Relaxed structures: BaNbO3

In BaNbO3, one Ba atom in 8 was replaced by Rb, Y or Cs. All runs used one cell of 40 atoms, in which the atoms and the lattice relaxed.

Rb substituting for Ba in BaNbO3 (Pm-3m), 1 in 8, relaxed in r2SCAN:
{"group": "Pm-3m", "cell": {"a": 8.185}, "sites": [["Ba", "1b", 0.5, 0.5, 0.5], ["Ba", "3c", 0, 0.5, 0.5], ["Ba", "3d", 0, 0, 0.5], ["Nb", "8g", 0.2491, 0.2491, 0.2491], ["O", "12i", 0, 0.2528, 0.2528], ["O", "12j", 0.2502, 0.2502, 0.5], ["Rb", "1a", 0, 0, 0]]}

Rb substituting for Ba in BaNbO3 (Pm-3m), 1 in 8, relaxed in PBEsol:
{"group": "Pm-3m", "cell": {"a": 8.134}, "sites": [["Ba", "1b", 0.5, 0.5, 0.5], ["Ba", "3c", 0, 0.5, 0.5], ["Ba", "3d", 0, 0, 0.5], ["Nb", "8g", 0.2492, 0.2492, 0.2492], ["O", "12i", 0, 0.253, 0.253], ["O", "12j", 0.2503, 0.2503, 0.5], ["Rb", "1a", 0, 0, 0]]}

Rb substituting for Ba in BaNbO3 (Pm-3m), 1 in 8, relaxed in HSE06:
{"group": "Pm-3m", "cell": {"a": 8.146}, "sites": [["Ba", "1b", 0.5, 0.5, 0.5], ["Ba", "3c", 0, 0.5, 0.5], ["Ba", "3d", 0, 0, 0.5], ["Nb", "8g", 0.2491, 0.2491, 0.2491], ["O", "12i", 0, 0.2528, 0.2528], ["O", "12j", 0.2502, 0.2502, 0.5], ["Rb", "1a", 0, 0, 0]]}

Cs substituting for Ba in BaNbO3 (Pm-3m), 1 in 8, relaxed in r2SCAN:
{"group": "Pm-3m", "cell": {"a": 8.202}, "sites": [["Ba", "1b", 0.5, 0.5, 0.5], ["Ba", "3c", 0, 0.5, 0.5], ["Ba", "3d", 0, 0, 0.5], ["Cs", "1a", 0, 0, 0], ["Nb", "8g", 0.25, 0.25, 0.25], ["O", "12i", 0, 0.2556, 0.2556], ["O", "12j", 0.251, 0.251, 0.5]]}

Cs substituting for Ba in BaNbO3 (Pm-3m), 1 in 8, relaxed in PBEsol:
{"group": "Pm-3m", "cell": {"a": 8.149}, "sites": [["Ba", "1b", 0.5, 0.5, 0.5], ["Ba", "3c", 0, 0.5, 0.5], ["Ba", "3d", 0, 0, 0.5], ["Cs", "1a", 0, 0, 0], ["Nb", "8g", 0.2501, 0.2501, 0.2501], ["O", "12i", 0, 0.2555, 0.2555], ["O", "12j", 0.251, 0.251, 0.5]]}

Cs substituting for Ba in BaNbO3 (Pm-3m), 1 in 8, relaxed in HSE06:
{"group": "Pm-3m", "cell": {"a": 8.162}, "sites": [["Ba", "1b", 0.5, 0.5, 0.5], ["Ba", "3c", 0, 0.5, 0.5], ["Ba", "3d", 0, 0, 0.5], ["Cs", "1a", 0, 0, 0], ["Nb", "8g", 0.25, 0.25, 0.25], ["O", "12i", 0, 0.2555, 0.2555], ["O", "12j", 0.251, 0.251, 0.5]]}
